Relaxed structures: HfZrGe2S2

The amount of Si in HfZrGe2S2 was varied, by putting it in place of one Ge atom in cells of 24 and 12 atoms. In each cell the atoms and the lattice relaxed.

Si substituting for Ge in HfZrGe2S2 (P4mm), 12.5% Si, relaxed in r2SCAN (VASP):
{"group": "Imm2", "cell": {"a": 7.222, "b": 7.223, "c": 16.039}, "sites": [["Ge", "2a", 0, 0, 0.251], ["Ge", "2a", 0, 0, 0.751], ["Ge", "2b", 0, 0.5, 0.251], ["Ge", "8e", 0.247, 0.253, 0.751], ["Hf", "4c", 0.2478, 0.5, 0.8866], ["Hf", "4c", 0.2496, 0.5, 0.3868], ["S", "4c", 0.2496, 0, 0.0591], ["S", "4c", 0.25, 0, 0.5595], ["S", "4d", 0, 0.2495, 0.9388], ["S", "4d", 0, 0.25, 0.4384], ["Si", "2b", 0, 0.5, 0.7511], ["Zr", "4d", 0, 0.2502, 0.1133], ["Zr", "4d", 0, 0.2519, 0.6134]]}

Si substituting for Ge in HfZrGe2S2 (P4mm), 12.5% Si, relaxed in PBE (GPAW):
{"group": "Imm2", "cell": {"a": 7.256, "b": 7.257, "c": 16.084}, "sites": [["Ge", "2a", 0, 0, 0.2506], ["Ge", "2a", 0, 0, 0.7505], ["Ge", "2b", 0, 0.5, 0.2505], ["Ge", "8e", 0.2469, 0.2531, 0.7505], ["Hf", "4c", 0.2476, 0.5, 0.8873], ["Hf", "4c", 0.2496, 0.5, 0.3875], ["S", "4c", 0.2496, 0, 0.0594], ["S", "4c", 0.2499, 0, 0.5598], ["S", "4d", 0, 0.2494, 0.9395], ["S", "4d", 0, 0.2498, 0.4391], ["Si", "2b", 0, 0.5, 0.7507], ["Zr", "4d", 0, 0.2502, 0.1126], ["Zr", "4d", 0, 0.2521, 0.6128]]}

Si substituting for Ge in HfZrGe2S2 (P4mm), 25% Si, relaxed in r2SCAN (VASP):
12
Lattice="-3.6011 3.6019 0 -3.6011 -3.6019 0 3.6011 0 8.0178" pbc="T T T"
Zr -1.801 -1.787 2.187
Zr -1.801 1.787 2.187
S -3.608 0 3.058
S 0.006 0 3.058
S -1.801 -1.794 4.992
S -1.801 1.794 4.992
Hf -3.619 0 5.832
Hf 0.017 0 5.832
Ge 0 -1.801 8.002
Ge -1.801 0 8.001
Si 1.801 0 8.001
Ge 0 1.801 8.002

Si substituting for Ge in HfZrGe2S2 (P4mm), 25% Si, relaxed in PBE (GPAW):
12
Lattice="-3.6162 3.6171 0 -3.6162 -3.6171 0 3.6162 0 8.0421" pbc="T T T"
Zr -1.808 -1.793 2.204
Zr -1.808 1.793 2.204
S -3.624 0 3.064
S 0.008 0 3.064
S -1.808 -1.8 4.995
S -1.808 1.8 4.995
Hf -3.635 0 5.839
Hf 0.019 0 5.839
Ge 0 -1.809 8.034
Ge -1.808 0 8.033
Si 1.808 0 8.032
Ge 0 1.809 8.034
